Co4SnSi7 (P-43m)

Co4SnSi7 was derived from CoSi2 (Fm-3m) by replacing 12.5% of the Si by Sn in an ordered pattern.

Method
The geometry is from r2SCAN (VASP, 450 eV cutoff) under symmetry constraints. Values from PBEsol (VASP) follow a separate relaxation.

Computing times, on virtual CPUs of a shared Intel Xeon server
Method | k-points | One run
r2SCAN (VASP) | 6×6×6 | 5.4 min on 1 CPU
PBEsol (VASP) | 6×6×6 | 57 s on 1 CPU
LAK (VASP) | 6×6×6 | 7.2 min on 1 CPU
r2SCAN-L (VASP) | 6×6×6 | 2.7 min on 1 CPU
HSE06 (VASP) | 6×6×6 | 6.9 min on 16 CPUs
One run is the wall time to compute the 12-atom cell from scratch, at fixed geometry with those k-points, plus any analysis of its bands, orbitals and charges, which differs between methods. HSE06 (VASP) takes its exact exchange from every second k-point along each axis.

The properties listed below are for a state with no moment on Co. The thermal expansion is from quasi-harmonic theory to first order, for the perfect crystal. Against 74 measured crystals, r2SCAN's mean coefficient was typically 10% off, and one time in ten 30% or more. PBEsol's was no worse, at 9% and 21%. The phonons were computed in supercells, with k-meshes of their own and a smearing of 0.3 eV. The learned potential's expansion is only a rough guide: typically 10% off PBEsol's, and at times a third or more. A metal's electrons add a small part, which the learned potential leaves out. The heat capacity is that of harmonic phonons and any free electrons at the static lattice, with the work of expansion. Against 65 measured crystals, the heat capacity in r2SCAN or PBEsol was typically 1.5% off, and one time in ten 5% or more.

Properties
Property | r2SCAN | PBEsol
Formation energy (eV/atom) | −0.270 | −0.445
Volume per atom (Å³) | 13.35 | 13.31
Mean linear thermal expansion coefficient at 300 K (10⁻⁶/K) | 8.9 | 9.1
Heat capacity at constant pressure at 300 K (J/(K·mol of atoms)) | 22.2 | 22.2

It has no band gap in r2SCAN. It has none in HSE06 either.

Stability
At 0 K, r2SCAN finds no imaginary vibration at the zone centre. Its r2SCAN energy of mixing from CoSi2 and CoSn2 in the Fm-3m structure is +93 meV/atom.

Structure
data_Co4SnSi7
_symmetry_space_group_name_H-M 'P-43m'
_symmetry_Int_Tables_number 215
_cell_length_a 5.431
_cell_length_b 5.431
_cell_length_c 5.431
_cell_angle_alpha 90
_cell_angle_beta 90
_cell_angle_gamma 90
loop_
_atom_site_label
_atom_site_fract_x
_atom_site_fract_y
_atom_site_fract_z
Sn1 0 0 0
Si1 0 0.5 0.5
Si2 0.5 0.5 0.5
Si3 0 0 0.5
Co1 0.2606 0.2606 0.2606